Relaxed structures: La5Pd5Zn2

One point defect at a time was put into La5Pd5Zn2: Zn vacancy; Pd-on-Zn antisite; La vacancy (10-fold site). The perfect cell has 36 atoms. Its lattice was held, and the atoms relaxed.

La5Pd5Zn2 (C2/m), relaxed in r2SCAN:
{"group": "C2/m", "cell": {"a": 15.544, "b": 4.084, "c": 11.432, "beta": 126.96}, "sites": [["La", "2a", 0, 0, 0], ["La", "4i", 0.0993, 0, 0.4213], ["La", "4i", 0.1913, 0, 0.8245], ["Pd", "2d", 0, 0.5, 0.5], ["Pd", "4i", 0.0595, 0.5, 0.8575], ["Pd", "4i", 0.2287, 0.5, 0.6672], ["Zn", "4i", 0.1488, 0.5, 0.2603]]}

La5Pd5Zn2 (C2/m), relaxed in PBEsol:
{"group": "C2/m", "cell": {"a": 15.428, "b": 4.068, "c": 11.184, "beta": 127.65}, "sites": [["La", "2a", 0, 0, 0], ["La", "4i", 0.098, 0, 0.4198], ["La", "4i", 0.1933, 0, 0.8259], ["Pd", "2d", 0, 0.5, 0.5], ["Pd", "4i", 0.0599, 0.5, 0.8543], ["Pd", "4i", 0.2287, 0.5, 0.667], ["Zn", "4i", 0.1485, 0.5, 0.2612]]}

A neutral Zn vacancy in La5Pd5Zn2 (C2/m), 36-atom cell, relaxed in r2SCAN:
35
Lattice="7.7719 -6.1258 0.0244 -7.7719 -6.1258 -0.0244 -0.87 6.1258 -9.1383" pbc="T T T"
Pd -2.801 -4.111 -7.906
Pd -2.801 0.027 -7.906
Pd 4.978 -2.042 -7.759
La -5.08 -2.042 -7.581
La 2.688 -4.098 -7.508
La 2.688 0.014 -7.508
Zn -0.381 -4.121 -6.798
Zn -0.381 0.037 -6.798
Zn -0.347 4.084 -6.744
Pd 0.974 -2.042 -6.121
Pd 1.057 -6.121 -6.042
Pd 1.057 2.038 -6.042
La -2.224 -6.099 -5.273
La -2.256 -2.042 -5.301
La -2.224 2.015 -5.273
Pd 3.432 -2.042 -4.611
Pd 3.445 -6.099 -4.452
Pd -4.327 -4.11 -4.476
La 1.394 -8.168 -3.796
La 1.27 -4.005 -3.816
La 1.27 -0.079 -3.816
Pd -1.919 -8.168 -3.065
Pd -1.807 -4.009 -3.032
Pd -1.807 -0.075 -3.032
Zn -0.513 -10.207 -2.374
Zn -0.513 -6.128 -2.374
La -3.593 -6.066 -1.686
La 4.179 -4.143 -1.662
La -3.435 -2.042 -1.597
Pd 1.931 -6.146 -1.316
Pd -5.841 -4.064 -1.34
Pd 2.019 -2.042 -1.244
La -0.048 -4.03 -0.061
La -0.048 -0.054 -0.061
La 0.005 -8.168 -0.005

A neutral Zn vacancy in La5Pd5Zn2 (C2/m), 36-atom cell, relaxed in PBEsol:
35
Lattice="7.7141 -6.1014 0.0199 -7.7141 -6.1014 -0.0199 -0.8592 6.1014 -8.8569" pbc="T T T"
Pd -2.791 -4.089 -7.675
Pd -2.791 0.021 -7.675
Pd 4.909 -2.034 -7.46
La 2.668 -4.099 -7.284
La -5.062 -2.034 -7.35
La 2.668 0.032 -7.284
Zn -0.373 -4.108 -6.613
Zn -0.373 0.041 -6.613
Zn -0.361 4.068 -6.499
Pd 0.977 -2.034 -5.969
Pd 1.058 -6.094 -5.84
Pd 1.058 2.026 -5.84
La -2.246 -2.034 -5.165
La -2.209 -6.046 -5.111
La -2.209 1.978 -5.111
Pd 3.426 -2.034 -4.522
Pd 3.423 -6.082 -4.264
Pd -4.291 -4.087 -4.284
La 1.374 -8.135 -3.663
La 1.269 -3.964 -3.695
La 1.269 -0.103 -3.695
Pd -1.901 -8.135 -2.982
Pd -1.759 -3.924 -2.913
Pd -1.759 -0.143 -2.913
Zn -0.507 -10.186 -2.317
Zn -0.507 -6.084 -2.317
La -3.544 -6.043 -1.631
La 4.171 -4.126 -1.611
La -3.445 -2.034 -1.519
Pd 1.932 -6.097 -1.294
Pd -5.782 -4.072 -1.314
Pd 2.014 -2.034 -1.225
La -0.062 -3.986 -0.066
La -0.062 -0.081 -0.066
La 0 -8.135 -0.027

A neutral Pd-on-Zn antisite in La5Pd5Zn2 (C2/m), 36-atom cell, relaxed in r2SCAN:
36
Lattice="7.7719 -6.1258 0.0244 -7.7719 -6.1258 -0.0244 -0.87 6.1258 -9.1383" pbc="T T T"
Pd -2.796 -4.108 -7.869
Pd -2.796 0.024 -7.869
Pd 4.956 -2.042 -7.734
La 2.665 -4.108 -7.536
La 2.665 0.024 -7.536
La -4.964 -2.042 -7.448
Zn -0.388 -4.098 -6.783
Zn -0.388 0.014 -6.783
Zn -0.311 4.084 -6.834
Pd 1.011 -2.042 -6.156
Pd 1.015 -6.117 -6.062
Pd 1.015 2.033 -6.062
La -2.23 -6.134 -5.321
La -2.23 2.051 -5.321
La -2.152 -2.042 -5.194
Pd 3.451 -2.042 -4.717
Pd 3.428 -6.118 -4.556
Pd -4.344 -4.092 -4.58
La 1.408 -8.168 -3.823
La 1.323 -4.029 -3.827
La 1.323 -0.055 -3.827
Pd -1.978 -8.168 -3.073
Pd -1.965 -4.179 -3.056
Pd -1.965 0.095 -3.056
Zn -0.517 -10.169 -2.401
Zn -0.517 -6.166 -2.401
Pd -0.348 -2.042 -2.347
La -3.625 -6.15 -1.621
La 4.147 -4.06 -1.596
La -3.434 -2.042 -1.578
Pd -5.852 -4.055 -1.362
Pd 1.92 -6.154 -1.338
Pd 2.08 -2.042 -0.966
La -0.041 -4.069 -0.065
La -0.041 -0.015 -0.065
La 0.006 -8.168 -0.008

A neutral Pd-on-Zn antisite in La5Pd5Zn2 (C2/m), 36-atom cell, relaxed in PBEsol:
36
Lattice="7.7141 -6.1014 0.0199 -7.7141 -6.1014 -0.0199 -0.8592 6.1014 -8.8569" pbc="T T T"
Pd -2.793 -4.077 -7.606
Pd -2.793 0.01 -7.606
Pd 4.892 -2.034 -7.467
La 2.639 -4.105 -7.319
La 2.639 0.038 -7.319
La -4.943 -2.034 -7.208
Zn -0.383 -4.081 -6.576
Zn -0.383 0.013 -6.576
Zn -0.319 4.068 -6.616
Pd 1.017 -2.034 -5.983
Pd 1.008 -6.093 -5.869
Pd 1.008 2.026 -5.869
La -2.218 -6.102 -5.168
La -2.218 2.035 -5.168
La -2.139 -2.034 -5.048
Pd 3.438 -2.034 -4.588
Pd 3.4 -6.088 -4.404
Pd -4.314 -4.081 -4.424
La 1.407 -8.135 -3.693
La 1.327 -4.001 -3.702
La 1.327 -0.066 -3.702
Pd -1.953 -8.135 -2.983
Pd -1.949 -4.151 -2.953
Pd -1.949 0.083 -2.953
Zn -0.498 -10.137 -2.346
Zn -0.498 -6.134 -2.346
Pd -0.355 -2.034 -2.272
La -3.576 -6.135 -1.563
La 4.138 -4.034 -1.543
La -3.41 -2.034 -1.51
Pd 1.933 -6.115 -1.322
Pd -5.781 -4.054 -1.342
Pd 2.07 -2.034 -0.945
La -0.051 -4.051 -0.061
La -0.051 -0.016 -0.061
La 0.013 -8.135 -0.018

A neutral La vacancy (10-fold site) in La5Pd5Zn2 (C2/m), 36-atom cell, relaxed in r2SCAN:
{"group": "P-1", "cell": {"a": 9.896, "b": 9.896, "c": 11.036, "alpha": 106.24, "beta": 114.05, "gamma": 103.51}, "sites": [["La", "2i", 0.1331, 0.1854, 0.8122], ["La", "2i", 0.1443, 0.4368, 0.4238], ["La", "2i", 0.1791, 0.6878, 0.0138], ["La", "2i", 0.1998, 0.1425, 0.1831], ["La", "2i", 0.2023, 0.9016, 0.5865], ["La", "2i", 0.4749, 0.5165, 0.818], ["La", "2i", 0.4882, 0.7743, 0.4224], ["Pd", "1h", 0.5, 0.5, 0.5], ["Pd", "2i", 0.1115, 0.4108, 0.6723], ["Pd", "2i", 0.1355, 0.9054, 0.8582], ["Pd", "2i", 0.1457, 0.1566, 0.48], ["Pd", "2i", 0.194, 0.4351, 0.1324], ["Pd", "2i", 0.2372, 0.9304, 0.3339], ["Pd", "2i", 0.4452, 0.7384, 0.663], ["Pd", "2i", 0.4777, 0.2112, 0.9285], ["Zn", "2i", 0.1006, 0.6402, 0.2497], ["Zn", "2i", 0.2734, 0.72, 0.7872], ["Zn", "2i", 0.4355, 0.0392, 0.0775]]}

A neutral La vacancy (10-fold site) in La5Pd5Zn2 (C2/m), 36-atom cell, relaxed in PBEsol:
{"group": "P-1", "cell": {"a": 9.835, "b": 9.835, "c": 10.789, "alpha": 106.66, "beta": 114.51, "gamma": 103.32}, "sites": [["La", "2i", 0.1325, 0.1875, 0.8118], ["La", "2i", 0.1441, 0.4392, 0.424], ["La", "2i", 0.1764, 0.6862, 0.0114], ["La", "2i", 0.2001, 0.1437, 0.1826], ["La", "2i", 0.2062, 0.9037, 0.5891], ["La", "2i", 0.4745, 0.517, 0.8177], ["La", "2i", 0.489, 0.7751, 0.4172], ["Pd", "1h", 0.5, 0.5, 0.5], ["Pd", "2i", 0.1129, 0.4111, 0.6731], ["Pd", "2i", 0.1247, 0.9006, 0.8459], ["Pd", "2i", 0.1417, 0.1553, 0.4747], ["Pd", "2i", 0.1967, 0.436, 0.1362], ["Pd", "2i", 0.2399, 0.9323, 0.3307], ["Pd", "2i", 0.4478, 0.7416, 0.6619], ["Pd", "2i", 0.4759, 0.2112, 0.9228], ["Zn", "2i", 0.1025, 0.6427, 0.2518], ["Zn", "2i", 0.2782, 0.7232, 0.7905], ["Zn", "2i", 0.4271, 0.0321, 0.0715]]}
